Relaxed structures: Ba2GdSbO6

In Ba2GdSbO6, every Gd atom was replaced by La, Yb or Bi. Each began in the structure of Ba2GdSbO6, and the atoms and the lattice relaxed within its symmetry.

Ba2GdSbO6 (Fm-3m), spin-polarized, relaxed in PBE (VASP):
{"group": "Fm-3m", "cell": {"a": 8.579}, "sites": [["Ba", "8c", 0.25, 0.25, 0.25], ["Gd", "4b", 0, 0, 0.5], ["O", "24e", 0, 0, 0.2353], ["Sb", "4a", 0, 0, 0]]}

Ba2LaSbO6 (Fm-3m), unstable to distortion according to a learned potential, relaxed in PBE (VASP):
{"group": "Fm-3m", "cell": {"a": 8.741}, "sites": [["Ba", "8c", 0.25, 0.25, 0.25], ["La", "4b", 0, 0, 0.5], ["O", "24e", 0, 0, 0.2309], ["Sb", "4a", 0, 0, 0]]}

Ba2YbSbO6 (Fm-3m), relaxed in PBE (VASP):
{"group": "Fm-3m", "cell": {"a": 8.447}, "sites": [["Ba", "8c", 0.25, 0.25, 0.25], ["O", "24e", 0, 0, 0.2392], ["Sb", "4a", 0, 0, 0], ["Yb", "4b", 0, 0, 0.5]]}

Ba2BiSbO6 (Fm-3m), unstable to distortion according to a learned potential, relaxed in PBE (VASP):
{"group": "Fm-3m", "cell": {"a": 8.674}, "sites": [["Ba", "8c", 0.25, 0.25, 0.25], ["Bi", "4b", 0, 0, 0.5], ["O", "24e", 0, 0, 0.233], ["Sb", "4a", 0, 0, 0]]}
